Relaxed structures: Hf2Sn3S10

In Hf2Sn3S10, every S atom was replaced by Se or Te. Each began in the structure of Hf2Sn3S10, and the atoms and the lattice relaxed within its symmetry.

Hf2Sn3S10 (P-3m1), relaxed in r2SCAN+D3(BJ) (VASP):
{"group": "P-3m1", "cell": {"a": 3.642, "c": 29.568}, "sites": [["Hf", "2c", 0, 0, 0.1996], ["S", "2d", "1/3", "2/3", 0.0496], ["S", "2d", "1/3", "2/3", 0.2477], ["S", "2d", "1/3", "2/3", 0.4488], ["S", "2d", "1/3", "2/3", 0.6504], ["S", "2d", "1/3", "2/3", 0.8485], ["Sn", "1a", 0, 0, 0], ["Sn", "2c", 0, 0, 0.3992]]}

Hf2Sn3S10 (P-3m1), relaxed in rev-vdW-DF2 (VASP):
{"group": "P-3m1", "cell": {"a": 3.655, "c": 29.369}, "sites": [["Hf", "2c", 0, 0, 0.1996], ["S", "2d", "1/3", "2/3", 0.0509], ["S", "2d", "1/3", "2/3", 0.2485], ["S", "2d", "1/3", "2/3", 0.4502], ["S", "2d", "1/3", "2/3", 0.6516], ["S", "2d", "1/3", "2/3", 0.8492], ["Sn", "1a", 0, 0, 0], ["Sn", "2c", 0, 0, 0.3993]]}

Hf2Sn3Se10 (P-3m1), relaxed in rev-vdW-DF2 (VASP):
{"group": "P-3m1", "cell": {"a": 3.809, "c": 30.841}, "sites": [["Hf", "2c", 0, 0, 0.1999], ["Se", "2d", "1/3", "2/3", 0.0524], ["Se", "2d", "1/3", "2/3", 0.2502], ["Se", "2d", "1/3", "2/3", 0.4524], ["Se", "2d", "1/3", "2/3", 0.6525], ["Se", "2d", "1/3", "2/3", 0.8503], ["Sn", "1a", 0, 0, 0], ["Sn", "2c", 0, 0, 0.3999]]}

Hf2Sn3Te10 (P-3m1), relaxed in rev-vdW-DF2 (VASP):
{"group": "P-3m1", "cell": {"a": 4.048, "c": 33.075}, "sites": [["Hf", "2c", 0, 0, 0.2016], ["Sn", "1a", 0, 0, 0], ["Sn", "2c", 0, 0, 0.4032], ["Te", "2d", "1/3", "2/3", 0.0548], ["Te", "2d", "1/3", "2/3", 0.2539], ["Te", "2d", "1/3", "2/3", 0.461], ["Te", "2d", "1/3", "2/3", 0.6518], ["Te", "2d", "1/3", "2/3", 0.8505]]}

Hf2Sn3Se10 (P-3m1), held on the lattice of Hf2Sn3S10, relaxed in r2SCAN+D3(BJ) (VASP):
{"group": "P-3m1", "cell": {"a": 3.642, "c": 29.567}, "sites": [["Hf", "2c", 0, 0, 0.1997], ["Se", "2d", "1/3", "2/3", 0.0545], ["Se", "2d", "1/3", "2/3", 0.253], ["Se", "2d", "1/3", "2/3", 0.454], ["Se", "2d", "1/3", "2/3", 0.655], ["Se", "2d", "1/3", "2/3", 0.8536], ["Sn", "1a", 0, 0, 0], ["Sn", "2c", 0, 0, 0.3995]]}

Hf2Sn3Se10 (P-3m1), held on the lattice of Hf2Sn3S10, relaxed in rev-vdW-DF2 (VASP):
{"group": "P-3m1", "cell": {"a": 3.655, "c": 29.314}, "sites": [["Hf", "2c", 0, 0, 0.1999], ["Se", "2d", "1/3", "2/3", 0.056], ["Se", "2d", "1/3", "2/3", 0.2543], ["Se", "2d", "1/3", "2/3", 0.4559], ["Se", "2d", "1/3", "2/3", 0.6563], ["Se", "2d", "1/3", "2/3", 0.8546], ["Sn", "1a", 0, 0, 0], ["Sn", "2c", 0, 0, 0.3997]]}
